Relaxed structures from a DFT study of interstitial B in AlF3 (R-3c)

They can include metastable forms and reference structures, such as a clean host or a free molecule. Learned potentials proposed many of the starting structures, and made any amorphous part.

A periodic cell (Al16BF48, charge +3), relaxed in r2SCAN:
65
Lattice="-4.884 -8.4593 0 -9.768 0 0 -4.884 -2.8198 -8.323" pbc="T T T"
F -14.057 -9.831 -7.578
F -13.602 -3.874 -7.351
F -9.284 -9.782 -7.304
F -16.061 -8.165 -7.256
F -11.382 -8.185 -7.33
F -8.718 -7.337 -7.254
F -13.716 -7.244 -7.278
F -11.752 -5.701 -7.343
F -6.889 -5.656 -7.345
F -8.709 -3.841 -7.319
F -11.189 -3.192 -7.224
F -6.228 -3.166 -7.16
Al -14.503 -8.585 -6.464
Al -9.895 -8.325 -6.506
Al -12.234 -4.346 -6.334
Al -7.327 -4.276 -6.274
F -15.242 -9.992 -5.519
F -12.967 -8.882 -5.397
F -13.324 -5.362 -5.277
F -8.443 -5.263 -5.28
F -10.178 -7.135 -5.243
F -5.96 -4.815 -5.214
F -9.989 -9.603 -5.06
F -10.941 -4.593 -5.147
F -13.214 -2.827 -5.12
F -7.631 -2.836 -5.146
F -15.137 -7.74 -4.908
F -7.752 -9.115 -4.823
B -3.827 -1.653 -4.531
Al -9.787 -5.633 -4.173
Al -4.878 -5.589 -4.074
Al -7.455 -1.455 -4.081
Al -15.732 -9.31 -4.029
F -9.075 -1.475 -3.269
F -11.812 -8.498 -3.194
F -13.615 -6.701 -3.181
F -8.677 -6.702 -3.223
F -9.382 -4.133 -3.189
F -11.222 -2.366 -3.187
F -4.002 -1.721 -3.15
F -11.155 -6.038 -3.102
F -4.482 -4.157 -3.139
F -6.398 -2.464 -3.077
F -6.274 -5.965 -3.041
F -6.606 -8.364 -2.813
Al -12.221 -7.063 -2.082
Al -7.378 -6.969 -1.989
Al -9.872 -2.858 -2.034
Al -4.969 -2.897 -1.976
F -8.424 -8.192 -1.206
F -13.344 -8.12 -1.144
F -7.955 -5.56 -1.082
F -10.788 -3.982 -1.08
F -5.95 -4.022 -1.052
F -3.469 -3.186 -1.064
F -8.344 -3.043 -1.14
F -10.867 -7.489 -1.031
F -12.663 -5.663 -1.033
F -5.373 -1.499 -0.997
F -10.271 -1.421 -1.031
F -6.025 -7.266 -0.81
Al -7.442 -4.191 -0.081
Al -4.921 -8.441 -0.005
Al -12.189 -4.26 -0.02
Al -4.894 -0.053 -0.05

A periodic cell (Al16BF48, charge +1), relaxed in r2SCAN:
65
Lattice="-4.884 -8.4593 0 -9.768 0 0 -4.884 -2.8198 -8.323" pbc="T T T"
Al -19.486 -11.265 -8.321
Al -14.608 -11.237 -8.31
F -14.104 -9.858 -7.318
F -9.31 -9.847 -7.293
F -16.028 -8.149 -7.324
F -11.133 -8.128 -7.341
F -13.58 -7.379 -7.262
F -8.694 -7.382 -7.282
F -11.647 -5.685 -7.347
F -6.883 -5.641 -7.318
F -13.496 -3.864 -7.315
F -8.717 -3.866 -7.306
F -6.236 -3.208 -7.271
F -11.14 -3.097 -7.184
Al -14.609 -8.51 -6.288
Al -9.721 -8.427 -6.252
Al -12.093 -4.333 -6.341
Al -7.305 -4.238 -6.266
F -15.631 -9.647 -5.28
F -13.239 -5.325 -5.305
F -8.369 -5.251 -5.251
F -10.833 -9.336 -5.196
F -13.244 -8.81 -5.172
F -8.29 -8.841 -5.199
F -15.105 -7.188 -5.195
F -10.138 -6.991 -5.242
F -5.962 -4.79 -5.198
F -10.813 -4.546 -5.153
F -7.63 -2.816 -5.2
F -4.753 -2.841 -5.246
B -3.699 -3.059 -4.541
Al -12.184 -9.841 -4.154
Al -14.66 -5.8 -4.247
Al -9.72 -5.628 -4.154
Al -16.969 -9.842 -4.138
F -4.201 -3.99 -3.396
F -6.794 -8.418 -3.156
F -8.659 -6.7 -3.173
F -13.564 -6.634 -3.163
F -11.771 -8.449 -3.082
F -11.127 -5.991 -3.107
F -9.301 -4.225 -3.116
F -11.129 -2.429 -3.059
F -6.244 -2.445 -3.107
F -8.695 -1.762 -3.103
F -6.191 -5.948 -3.049
F -3.887 -1.619 -3.016
Al -7.283 -7.057 -2.08
Al -12.159 -7.029 -2.07
Al -9.696 -2.823 -2.054
Al -4.898 -2.705 -1.966
F -8.328 -8.152 -1.096
F -13.206 -8.071 -1.061
F -7.748 -5.665 -1.052
F -12.614 -5.602 -1.079
F -5.832 -3.951 -1.13
F -3.444 -3.149 -1.058
F -10.755 -7.36 -0.995
F -5.89 -7.41 -1.016
F -10.734 -3.891 -1.046
F -8.258 -3.173 -1.034
F -10.098 -1.419 -1.006
F -5.385 -1.384 -0.933
Al -7.279 -4.283 -0.034
Al -12.163 -4.231 -0.013

A periodic cell (Al16BF48, charge -3), relaxed in r2SCAN:
65
Lattice="-4.884 -8.4593 0 -9.768 0 0 -4.884 -2.8198 -8.323" pbc="T T T"
Al -12.131 -7.035 -8.276
F -9.491 -9.287 -7.876
Al -14.287 -2.642 -7.794
F -13.738 -4.386 -7.579
F -14.116 -9.853 -7.32
F -16.004 -8.121 -7.301
F -13.64 -7.352 -7.292
F -11.728 -5.57 -7.308
F -6.782 -5.602 -7.338
F -8.62 -3.856 -7.33
F -11.058 -3.165 -7.313
F -8.626 -7.248 -7.24
F -6.186 -3.142 -7.175
F -11.247 -7.979 -7.126
Al -7.236 -4.237 -6.251
Al -12.324 -4.104 -6.296
Al -14.571 -8.465 -6.248
Al -9.371 -8.662 -6.144
B -3.631 -2.344 -5.761
F -8.396 -5.234 -5.295
F -15.526 -9.558 -5.248
F -13.156 -8.814 -5.198
F -10.087 -7.084 -5.167
F -13.227 -5.337 -5.186
F -10.841 -4.598 -5.19
F -7.643 -2.83 -5.191
F -10.783 -9.361 -5.125
F -7.934 -8.131 -5.097
F -14.97 -7.125 -5.137
F -6.041 -4.867 -5.121
F -4.74 -3.004 -4.972
Al -17.122 -9.811 -4.333
Al -9.757 -5.664 -4.206
Al -7.249 -1.413 -4.151
Al -14.589 -5.673 -4.117
F -11.194 -2.546 -3.261
F -9.342 -4.239 -3.186
F -8.703 -1.785 -3.175
F -6.819 -8.533 -3.094
F -13.575 -6.765 -3.077
F -8.649 -6.624 -3.075
F -11.154 -6.05 -3.107
F -6.298 -2.486 -3.053
F -11.773 -8.505 -3.018
F -6.191 -6.046 -3.025
F -4.403 -4.33 -2.983
F -3.839 -1.665 -3.006
Al -9.781 -2.822 -2.14
Al -4.815 -2.815 -2.091
Al -12.17 -7.076 -2.016
Al -7.2 -7.138 -2.034
F -10.245 -1.512 -1.178
F -8.333 -8.151 -1.087
F -12.541 -5.616 -1.052
F -10.734 -3.966 -1.088
F -8.282 -3.287 -1.141
F -5.879 -7.618 -1.025
F -10.698 -7.364 -1.024
F -7.61 -5.706 -0.962
F -5.817 -3.869 -1.012
F -3.378 -3.134 -1.039
F -5.275 -1.421 -1.016
F -13.095 -8.127 -0.901
Al -12.141 -4.203 -0.001
Al -4.807 -0.007 -0.011

A periodic cell (Al16BF48, charge -2, atomic moments summing to 0.5 μB), relaxed in r2SCAN:
65
Lattice="-4.884 -8.4593 0 -9.768 0 0 -4.884 -2.8198 -8.323" pbc="T T T"
Al -9.702 -2.86 -8.313
Al -7.318 -7.047 -8.245
F -13.594 -3.923 -7.401
F -14.228 -9.853 -7.334
F -9.375 -9.911 -7.283
F -16.078 -8.167 -7.271
F -11.194 -8.162 -7.337
F -13.613 -7.389 -7.267
F -11.764 -5.662 -7.333
F -8.748 -3.876 -7.288
F -6.361 -3.273 -7.327
F -11.196 -3.16 -7.29
F -8.764 -7.417 -7.248
F -6.826 -5.733 -7.11
Al -14.617 -8.49 -6.256
Al -9.802 -8.495 -6.258
Al -12.22 -4.246 -6.295
Al -7.035 -4.492 -5.784
F -8.635 -5.343 -5.351
F -5.301 -4.057 -5.409
F -10.361 -7.108 -5.26
F -15.658 -9.577 -5.242
F -10.798 -9.557 -5.239
F -13.206 -8.925 -5.234
F -8.37 -8.826 -5.209
F -14.94 -7.108 -5.238
F -13.12 -5.392 -5.238
F -10.87 -4.572 -5.187
F -12.651 -2.822 -5.242
F -7.648 -2.921 -5.133
Al -9.901 -5.727 -4.172
Al -4.859 -5.529 -4.232
Al -7.298 -1.464 -4.153
Al -12.2 -1.433 -4.185
B -6.755 -5.519 -3.538
F -6.872 -8.525 -3.164
F -11.892 -8.449 -3.152
F -11.195 -2.518 -3.153
F -9.123 -6.93 -3.119
F -13.703 -6.68 -3.09
F -11.367 -5.983 -3.147
F -9.573 -4.338 -3.082
F -4.247 -4.159 -3.066
F -6.136 -2.276 -3.101
F -8.727 -1.861 -3.129
F -3.789 -1.73 -3.066
F -7.239 -4.278 -2.995
Al -7.378 -7.008 -2.23
Al -12.287 -7.057 -2.064
Al -9.786 -2.881 -2.091
Al -4.808 -2.819 -2.045
F -8.354 -8.126 -1.113
F -10.205 -1.442 -1.108
F -13.299 -8.119 -1.05
F -10.841 -7.445 -1.04
F -5.952 -7.414 -1.043
F -12.641 -5.633 -0.985
F -10.795 -3.884 -0.978
F -5.83 -3.89 -1.005
F -8.375 -3.172 -1.014
F -5.291 -1.438 -1.01
F -7.863 -5.687 -0.944
F -3.409 -3.12 -0.932
Al -7.322 -4.266 -0.05
Al -0.105 -0.039 -0.01

A periodic cell (Al16BF48, atomic moments summing to 0.6 μB), relaxed in r2SCAN:
65
Lattice="-4.884 -8.4593 0 -9.768 0 0 -4.884 -2.8198 -8.323" pbc="T T T"
F -11.143 -8.143 -7.351
F -13.579 -4.015 -7.443
F -14.193 -9.869 -7.29
F -9.283 -9.876 -7.263
F -16.045 -8.12 -7.288
F -13.595 -7.387 -7.269
F -8.717 -7.381 -7.297
F -11.671 -5.703 -7.317
F -6.88 -5.643 -7.312
F -8.708 -3.876 -7.283
F -11.153 -3.176 -7.293
F -6.248 -3.202 -7.276
Al -9.736 -8.413 -6.255
Al -12.141 -4.333 -6.317
Al -14.621 -8.469 -6.245
Al -7.293 -4.251 -6.247
F -15.639 -9.534 -5.207
F -10.824 -9.36 -5.213
F -13.221 -8.814 -5.184
F -8.318 -8.674 -5.154
F -15.063 -7.113 -5.157
F -10.183 -6.988 -5.249
F -13.196 -5.425 -5.24
F -8.341 -5.293 -5.228
F -5.939 -4.742 -5.197
F -10.758 -4.564 -5.192
B -13.121 -2.821 -5.201
F -7.647 -2.823 -5.203
F -4.643 -2.821 -5.199
Al -12.175 -9.854 -4.161
Al -14.621 -5.688 -4.15
Al -9.738 -5.634 -4.162
Al -7.257 -9.767 -4.086
F -11.766 -8.46 -3.097
F -6.785 -8.397 -3.088
F -13.607 -6.719 -3.101
F -8.708 -6.713 -3.14
F -11.159 -5.985 -3.115
F -6.266 -5.957 -3.062
F -9.309 -4.234 -3.119
F -4.397 -4.228 -3.14
F -11.153 -2.465 -3.111
F -6.244 -2.444 -3.134
F -8.707 -1.771 -3.125
F -3.809 -1.624 -2.958
Al -12.168 -7.05 -2.073
Al -7.294 -7.027 -2.055
Al -9.728 -2.821 -2.082
Al -4.843 -2.809 -2.07
F -5.873 -3.918 -1.093
F -10.178 -1.387 -1.092
F -13.193 -8.104 -1.043
F -8.302 -8.125 -1.047
F -10.735 -7.395 -1.042
F -5.878 -7.364 -0.985
F -12.588 -5.643 -1.04
F -7.774 -5.641 -1.041
F -10.738 -3.893 -1.049
F -8.302 -3.158 -1.036
F -3.421 -3.181 -1.043
F -5.296 -1.439 -0.99
Al -7.294 -4.254 -0.028
Al -12.167 -4.235 -0.01
Al -9.729 -0.014 -0.013
Al -4.845 -0.004 -0.002

A periodic cell (Al16BF48, charge +2, atomic moments summing to 0.6 μB), relaxed in r2SCAN:
65
Lattice="-4.884 -8.4593 0 -9.768 0 0 -4.884 -2.8198 -8.323" pbc="T T T"
Al -17.071 -7.071 -8.291
Al -12.209 -7.039 -8.306
F -11.798 -5.584 -7.356
F -8.923 -3.964 -7.354
F -14.255 -9.881 -7.278
F -9.429 -9.87 -7.287
F -13.702 -7.352 -7.325
F -8.772 -7.395 -7.299
F -6.378 -3.188 -7.327
F -11.29 -3.081 -7.344
F -16.132 -8.148 -7.25
F -11.251 -8.101 -7.222
F -6.874 -5.649 -7.203
F -13.71 -3.881 -7.218
Al -7.497 -4.2 -6.405
Al -14.696 -8.425 -6.277
Al -12.199 -4.186 -6.292
Al -9.78 -8.463 -6.244
F -13.14 -5.337 -5.254
F -8.381 -5.271 -5.267
F -10.771 -4.568 -5.277
F -7.802 -2.748 -5.331
F -10.809 -9.569 -5.156
F -15.639 -9.47 -5.158
F -8.356 -8.826 -5.216
F -13.254 -8.637 -5.236
F -10.181 -7.078 -5.181
F -15.107 -6.935 -5.166
F -12.604 -2.828 -5.181
F -5.992 -4.419 -4.955
Al -12.334 -9.753 -4.288
Al -7.333 -9.849 -4.166
Al -9.826 -5.641 -4.189
Al -14.366 -5.712 -4.134
B -6.769 -4.291 -3.688
F -6.948 -8.356 -3.158
F -11.271 -6.051 -3.185
F -6.303 -3.003 -3.179
F -8.719 -1.83 -3.19
F -11.799 -8.575 -3.07
F -13.674 -6.855 -3.053
F -8.707 -6.613 -3.109
F -6.251 -5.519 -3.061
F -4.224 -4.281 -3.091
F -9.501 -4.236 -3.142
F -11.228 -2.395 -3.064
F -3.927 -1.775 -3.135
Al -9.785 -2.829 -2.073
Al -12.188 -7.089 -2.041
Al -7.44 -7.136 -1.97
Al -4.732 -2.86 -1.974
F -5.902 -7.393 -1.108
F -10.72 -7.348 -1.094
F -12.613 -5.625 -1.066
F -8.279 -3.216 -1.139
F -10.128 -1.402 -1.051
F -5.392 -1.433 -1.123
F -8.371 -8.227 -0.999
F -13.18 -8.116 -0.971
F -7.722 -5.675 -1.008
F -10.753 -3.882 -0.985
F -5.793 -3.939 -0.997
F -3.347 -3.079 -0.959
Al -9.861 -8.457 -0.025
Al -0.005 -0.001 -0.003

A periodic cell (Al16BF48, charge +3), relaxed in r2SCAN:
65
Lattice="-4.884 -8.4593 0 -9.768 0 0 -4.884 -2.8198 -8.323" pbc="T T T"
Al -17.053 -7.031 -8.261
F -13.717 -4.074 -7.58
F -11.299 -8.185 -7.296
F -8.801 -7.386 -7.327
F -13.635 -7.246 -7.292
F -11.617 -5.7 -7.304
F -8.771 -3.855 -7.3
F -11.239 -3.203 -7.311
F -6.309 -3.18 -7.313
F -14.277 -9.879 -7.221
F -9.376 -9.861 -7.211
F -16.112 -8.193 -7.193
F -6.945 -5.668 -7.167
Al -12.366 -4.331 -6.536
Al -14.55 -8.385 -6.369
Al -9.86 -8.378 -6.301
Al -7.343 -4.182 -6.248
F -13.118 -2.994 -5.548
F -10.252 -6.895 -5.277
F -13.312 -5.414 -5.346
F -13.31 -8.828 -5.187
F -15.191 -7.233 -5.16
F -8.47 -5.148 -5.2
F -5.904 -4.595 -5.163
F -7.64 -2.76 -5.212
F -10.717 -9.383 -5.115
F -8.238 -8.36 -5.118
F -11.204 -4.255 -4.947
F -16.271 -9.833 -4.849
Al -14.726 -5.784 -4.274
B -7.47 -9.049 -4.21
Al -12.184 -9.846 -4.136
Al -9.742 -5.648 -4.091
Al -12.347 -3.17 -4.031
F -3.461 -1.548 -3.527
F -6.853 -8.3 -3.216
F -4.014 -3.92 -3.225
F -11.86 -8.436 -3.088
F -8.731 -6.736 -3.137
F -13.649 -6.564 -3.126
F -11.207 -5.946 -3.132
F -6.301 -5.877 -3.09
F -6.123 -2.463 -3.145
F -8.736 -1.844 -3.147
F -9.338 -4.274 -3.027
F -11.251 -2.797 -2.833
Al -12.218 -7.005 -2.055
Al -7.352 -6.917 -2.006
Al -9.665 -2.829 -1.956
Al -4.933 -2.864 -1.911
F -10.228 -1.307 -1.196
F -8.329 -8.084 -1.06
F -12.566 -5.529 -1.074
F -5.83 -4.065 -1.07
F -5.276 -1.377 -1.09
F -13.263 -7.997 -1.022
F -10.772 -7.358 -1.035
F -5.932 -7.282 -1.031
F -7.888 -5.568 -1.03
F -8.17 -3.069 -1.035
F -3.415 -3.071 -1.024
F -10.622 -3.856 -0.802
Al -4.937 -8.41 -0.051
Al -9.772 -8.433 -0.008
Al -7.301 -4.24 -0.017

A periodic cell (Al16BF48, charge +1), relaxed in r2SCAN:
65
Lattice="-4.884 -8.4593 0 -9.768 0 0 -4.884 -2.8198 -8.323" pbc="T T T"
Al -4.925 -2.842 -8.313
F -11.707 -5.531 -7.493
F -16.043 -8.159 -7.39
F -14.134 -9.863 -7.271
F -9.415 -9.873 -7.31
F -11.201 -8.066 -7.337
F -8.749 -7.413 -7.268
F -6.914 -5.639 -7.294
F -8.846 -3.927 -7.306
F -6.376 -3.17 -7.295
F -11.206 -3.009 -7.34
F -13.617 -7.343 -7.229
F -13.699 -3.915 -7.208
Al -12.124 -4.169 -6.379
Al -14.668 -8.459 -6.28
Al -9.809 -8.454 -6.27
Al -7.439 -4.231 -6.301
F -12.832 -5.457 -5.361
F -15.699 -9.524 -5.27
F -10.864 -9.496 -5.259
F -15.573 -7.015 -5.314
F -10.688 -4.48 -5.3
F -8.397 -8.83 -5.231
F -10.274 -7.043 -5.218
F -8.399 -5.343 -5.249
F -6.071 -4.675 -5.213
F -12.629 -2.864 -5.206
F -7.797 -2.815 -5.232
F -13.31 -8.708 -5.103
B -5.639 -5.849 -4.444
Al -7.348 -9.861 -4.205
Al -9.826 -5.636 -4.213
Al -7.327 -1.425 -4.162
Al -13.549 -5.57 -3.8
F -6.665 -5.966 -3.399
F -11.515 -5.927 -3.254
F -6.933 -8.421 -3.193
F -6.218 -2.544 -3.225
F -11.197 -2.434 -3.162
F -8.95 -6.742 -3.077
F -9.448 -4.271 -3.13
F -8.721 -1.788 -3.109
F -3.867 -1.656 -3.106
F -11.676 -8.538 -3.04
F -3.922 -4.069 -2.973
F -13.584 -7.047 -2.872
Al -7.401 -7.08 -2.114
Al -9.804 -2.822 -2.103
Al -4.843 -2.742 -2.062
Al -12.131 -7.219 -1.9
F -5.886 -3.913 -1.17
F -5.879 -7.396 -1.139
F -7.741 -5.657 -1.078
F -10.861 -3.872 -1.098
F -8.389 -3.212 -1.073
F -10.193 -1.411 -1.05
F -5.364 -1.336 -1.072
F -8.293 -8.178 -1.04
F -10.627 -7.27 -1.048
F -12.64 -5.686 -1.036
F -3.511 -3.061 -0.893
F -13.1 -8.248 -0.848
Al -7.318 -4.209 -0.06
Al -9.724 -8.426 -0.008
Al -2.464 -4.227 -0.001

A periodic cell (Al16BF48, charge +3), relaxed in r2SCAN:
65
Lattice="-4.884 -8.4593 0 -9.768 0 0 -4.884 -2.8198 -8.323" pbc="T T T"
Al -9.79 -2.849 -8.311
F -9.325 -9.856 -7.38
F -16.06 -8.139 -7.417
F -8.703 -7.422 -7.351
F -14.149 -9.944 -7.292
F -11.189 -8.064 -7.298
F -11.818 -5.593 -7.318
F -6.871 -5.56 -7.34
F -8.873 -4.02 -7.272
F -11.239 -3.069 -7.293
F -6.369 -3.016 -7.344
F -13.674 -7.363 -7.221
F -13.727 -3.893 -7.169
Al -7.35 -4.095 -6.446
Al -14.653 -8.552 -6.345
Al -9.766 -8.482 -6.304
Al -12.18 -4.192 -6.294
F -10.837 -9.544 -5.304
F -10.633 -4.59 -5.287
F -15.696 -9.461 -5.247
F -13.299 -8.767 -5.178
F -8.367 -8.841 -5.246
F -10.094 -7.033 -5.228
F -15.686 -6.903 -5.199
F -5.958 -4.616 -5.195
F -7.811 -2.893 -5.247
F -7.949 -5.57 -5.095
F -13.025 -5.299 -5.071
F -12.583 -2.874 -5.137
B -6.482 -5.796 -4.646
Al -7.346 -9.839 -4.171
Al -9.734 -5.668 -4.176
Al -7.338 -1.44 -4.229
Al -13.037 -5.33 -3.36
F -6.49 -5.828 -3.263
F -11.645 -8.525 -3.157
F -6.947 -8.383 -3.167
F -11.337 -5.916 -3.245
F -9.329 -4.249 -3.2
F -11.19 -2.452 -3.151
F -6.311 -2.522 -3.215
F -13.566 -6.947 -3.093
F -4.399 -4.147 -3.082
F -8.727 -1.742 -3.129
F -3.891 -1.703 -3.107
F -8.845 -6.719 -3.038
Al -9.758 -2.804 -2.113
Al -4.952 -2.721 -2.064
Al -12.157 -7.373 -1.974
Al -7.394 -7.127 -1.986
F -12.698 -5.601 -1.394
F -5.833 -7.393 -1.153
F -10.843 -3.917 -1.164
F -5.93 -3.858 -1.083
F -8.386 -3.211 -1.053
F -5.437 -1.346 -1.058
F -13.137 -8.312 -0.953
F -8.328 -8.245 -0.997
F -10.715 -7.305 -1.029
F -7.741 -5.689 -1.008
F -3.492 -3.116 -1.036
F -10.213 -1.431 -1.023
Al -7.342 -4.216 -0.003
Al -2.433 -4.171 -0.041
Al -9.77 -0.022 -0.009

A periodic cell (Al16BF48, charge +2, atomic moments summing to 0.6 μB), relaxed in r2SCAN:
65
Lattice="-4.884 -8.4593 0 -9.768 0 0 -4.884 -2.8198 -8.323" pbc="T T T"
Al -7.341 -7.044 -8.32
Al -4.948 -2.849 -8.308
F -11.736 -5.536 -7.473
F -16.042 -8.142 -7.353
F -14.111 -9.901 -7.298
F -9.417 -9.874 -7.323
F -11.201 -8.055 -7.32
F -8.739 -7.412 -7.27
F -6.896 -5.634 -7.277
F -8.867 -3.958 -7.304
F -6.39 -3.152 -7.286
F -11.22 -2.996 -7.34
F -13.624 -7.364 -7.238
F -13.717 -3.902 -7.212
Al -12.145 -4.16 -6.402
Al -14.633 -8.524 -6.319
Al -9.804 -8.462 -6.272
Al -7.434 -4.211 -6.326
F -12.99 -5.436 -5.393
F -15.689 -9.513 -5.268
F -10.726 -4.544 -5.311
F -10.858 -9.495 -5.249
F -8.388 -8.846 -5.239
F -15.447 -6.984 -5.23
F -10.232 -7.04 -5.196
F -8.311 -5.335 -5.226
F -5.956 -4.662 -5.187
F -12.621 -2.893 -5.184
F -7.781 -2.837 -5.225
F -13.302 -8.725 -5.123
B -5.691 -5.83 -4.46
Al -7.347 -9.858 -4.201
Al -9.758 -5.623 -4.242
Al -7.335 -1.426 -4.167
Al -13.291 -5.509 -3.736
F -11.564 -5.874 -3.278
F -6.494 -5.906 -3.313
F -6.929 -8.387 -3.213
F -9.456 -4.262 -3.154
F -6.247 -2.521 -3.207
F -11.206 -2.432 -3.155
F -11.722 -8.495 -3.064
F -8.882 -6.701 -3.09
F -8.734 -1.778 -3.112
F -3.867 -1.675 -3.099
F -4.118 -4.103 -3.042
F -13.648 -6.977 -2.914
Al -7.404 -7.107 -2.072
Al -9.806 -2.819 -2.097
Al -4.88 -2.725 -2.049
Al -12.177 -7.256 -1.873
F -5.896 -3.905 -1.151
F -8.311 -8.22 -1.053
F -5.887 -7.407 -1.13
F -10.649 -7.279 -1.063
F -12.651 -5.694 -1.063
F -7.736 -5.672 -1.071
F -10.859 -3.894 -1.101
F -8.393 -3.22 -1.076
F -5.402 -1.339 -1.064
F -10.222 -1.424 -1.036
F -13.149 -8.278 -0.88
F -3.503 -3.097 -0.945
Al -7.323 -4.215 -0.056
Al -9.742 -8.448 -0.018

A periodic cell (Al38BF114, charge +3), relaxed in r2SCAN:
153
Lattice="0 0 -12.4844 7.326 9.8692 4.1615 12.21 -1.4099 -4.1615" pbc="T T T"
F 12.622 0.061 -15.624
Al 12.133 1.323 -14.465
F 13.665 1.053 -13.58
F 6.262 0.32 -13.538
F 11.182 0.268 -13.463
F 8.727 1.069 -13.511
F 11.829 2.796 -13.537
Al 4.859 -0.06 -12.509
Al 12.214 4.236 -12.492
Al 9.717 -0.022 -12.441
F 10.16 1.411 -11.45
F 13.234 3.176 -11.461
F 15.7 3.82 -11.527
F 10.762 3.879 -11.484
F 12.637 5.642 -11.47
F 18.121 8.165 -11.45
F 10.719 -1.1 -11.399
F 3.456 -0.309 -11.43
F 8.279 -0.311 -11.432
F 5.402 1.339 -11.434
F 3.537 2.967 -11.425
F 8.283 3.182 -11.446
F 15.678 7.416 -11.447
Al 9.756 2.82 -10.417
Al 14.655 2.814 -10.422
Al 12.205 7.043 -10.431
Al 17.122 7.096 -10.409
Al 4.913 2.509 -10.258
F 4.427 4.27 -9.712
F 6.879 -0.001 -9.357
F 8.746 1.75 -9.368
F 13.632 1.765 -9.378
F 11.186 2.479 -9.374
F 9.334 4.237 -9.396
F 14.284 4.252 -9.397
F 6.293 5.967 -9.417
F 11.211 5.961 -9.361
F 16.148 5.97 -9.396
F 8.74 6.719 -9.407
F 13.665 6.73 -9.409
F 11.725 8.449 -9.392
F 2.004 -0.026 -9.348
F 11.78 -0.029 -9.349
F 6.353 2.521 -9.331
F 16.647 8.46 -9.348
F 3.881 1.625 -9.246
Al 12.203 1.399 -8.367
Al 9.732 5.658 -8.374
Al 14.717 5.687 -8.394
Al 2.375 1.35 -8.261
Al 7.365 1.373 -8.285
Al 4.921 5.715 -8.292
F 5.896 4.541 -7.366
F 8.368 0.32 -7.267
F 13.259 0.354 -7.311
F 0.931 1.078 -7.288
F 5.887 1.075 -7.29
F 10.816 1.088 -7.261
F 2.833 2.798 -7.3
F 7.766 2.797 -7.268
F 12.634 2.89 -7.334
F 10.709 4.539 -7.284
F 15.654 4.586 -7.266
F 8.324 5.294 -7.314
F 13.262 5.395 -7.347
F 10.184 7.048 -7.321
F 5.355 7.086 -7.288
F 15.118 7.071 -7.32
F 13.195 8.749 -7.303
F 8.356 8.833 -7.31
F 3.405 0.311 -7.224
Al 12.215 4.376 -6.456
Al 7.34 4.217 -6.262
Al 9.773 8.454 -6.259
Al 14.638 8.451 -6.255
Al 4.883 -0.008 -6.234
Al 9.796 -0.014 -6.239
Al 19.508 8.426 -6.238
F 6.324 -0.307 -5.199
F 11.229 -0.321 -5.206
F 4.444 1.398 -5.174
F 9.413 1.432 -5.191
F 13.615 1.561 -5.159
F 6.328 3.171 -5.201
F 8.848 3.847 -5.239
F 13.598 3.838 -5.187
F 3.868 3.872 -5.214
F 6.926 5.628 -5.236
F 11.803 5.573 -5.229
F 16.684 5.614 -5.184
F 13.648 7.348 -5.237
F 18.524 7.35 -5.192
F 8.783 7.371 -5.239
F 6.357 8.149 -5.235
F 11.219 8.095 -5.245
F 16.071 8.12 -5.204
F 11.609 2.901 -5.085
B 13.027 2.664 -4.636
Al 4.879 2.819 -4.17
Al 7.36 7.06 -4.208
Al 12.231 7.065 -4.184
Al 17.084 7.078 -4.165
Al 9.651 2.764 -4.066
F 2.916 -0.071 -3.178
F 13.059 2.644 -3.249
F 10.261 4.196 -3.213
F 8.364 5.951 -3.174
F 5.911 6.746 -3.18
F 10.803 6.696 -3.179
F 7.753 0.044 -3.113
F 10.72 1.722 -3.052
F 5.857 1.764 -3.094
F 3.427 2.512 -3.051
F 8.251 2.523 -3.074
F 5.285 4.243 -3.131
F 15.174 4.332 -3.071
F 13.245 5.974 -3.146
F 15.66 6.757 -3.095
F 7.758 8.452 -3.138
F 12.646 8.467 -3.147
F 17.55 8.454 -3.116
Al 2.47 1.284 -2.195
Al 9.815 5.631 -2.154
Al 4.937 5.696 -2.166
Al 7.276 1.397 -2.045
Al 14.625 5.758 -2.018
F 1.439 0.39 -1.065
F 8.843 4.505 -1.13
F 13.661 4.583 -1.066
F 6.385 5.331 -1.105
F 11.231 5.274 -1.103
F 9.343 6.994 -1.09
F 11.223 8.74 -1.066
F 8.763 9.5 -1.069
F 3.81 1.112 -1.01
F 6.865 2.828 -1.009
F 16.089 5.332 -1.019
F 14.19 7.109 -1.006
F 16.096 8.825 -1.022
F 4.031 4.599 -0.944
Al 7.446 4.259 -0.107
Al 9.776 8.393 -0.066
Al 0.006 0.006 -0.014
Al 14.652 8.509 0.028
Al 4.112 4.565 0.77
F 5.779 3.981 0.917
F 7.731 5.633 0.994
F 5.846 7.339 1.034
F 10.762 7.337 1.011
F 8.326 8.109 0.986
F 13.209 8.155 1.05
Al 7.328 7.07 2.043
F 6.912 8.471 3.093
